HgSnS2 (P4/mmm)

This crystal was derived from PbSnS2 (Pmm2; itself made from PbS by substitution) by replacing Pb by Hg.

How was it computed?
We optimised the atoms and lattice with plane-wave PBEsol in VASP, keeping the symmetry. We then ran LAK (VASP) on the result. For comparison we relaxed it with the machine-learned potential MACE-MPA-0.

Computing times, on virtual CPUs of a shared server
Method | k-points | One run
PBEsol (VASP) | 10×7×9 | 88 s on 1 CPU
LAK (VASP) | 10×7×9 | 4.8 min on 2 CPUs
HSE06 (VASP) | 5×4×5 | 3.7 min on 4 CPUs
MACE-MPA-0 | n/a | under 1 s on 1 CPU
One run is the wall time to compute the 4-atom cell from scratch, at fixed geometry with those k-points, plus any analysis of its bands, orbitals and charges, which differs between methods.

A machine-learned potential finds that this structure, once disturbed, distorts and gains at least 29 meV per atom. The density of states is a broadened average over interpolated bands, and can be 20% or more from the value at the Fermi level itself. The formation energy's elemental references include the S8 molecule. The Fermi velocity is from interpolated bands, which at times puts it 10 to 20% too low.

Where are the atoms?
The crystal is tetragonal (P4/mmm). Its primitive cell in JSON:
{"lattice_angstrom": [[3.953, 0.0, 0.0], [0.0, 5.5789, 0.0], [0.0, 0.0, 3.953]], "species": ["S", "S", "Sn", "Hg"], "fractional": [[0.5, 0.0, 0.75], [0.0, 0.5, 0.25], [0.0, 0.0, 0.25], [0.5, 0.5, 0.75]]}

What does the calculation predict?
Property | Method and value
Formation energy (eV/atom) | PBEsol gives −0.279, MACE-MPA-0 gives −0.197
Volume per atom (Å³) | PBEsol gives 21.79, MACE-MPA-0 gives 23.32
Bulk modulus (GPa) | MACE-MPA-0 gives 53
Density of states at E_F (states/eV per atom) | PBEsol gives 0.23, LAK gives 0.20
Highest phonon at Γ (cm⁻¹) | PBEsol gives 207, MACE-MPA-0 gives 158
Mean Fermi velocity (10⁵ m/s) | PBEsol gives 8.3, LAK gives 9.0

It has no band gap in PBEsol. Local-orbital PW91 in the program SIESTA disagrees on the formation energy, giving −0.510 eV/atom.

What is known of its stability?
At 0 K, PBEsol finds no imaginary vibration at the zone centre, though MACE-MPA-0 finds a vibration that is very soft or unstable.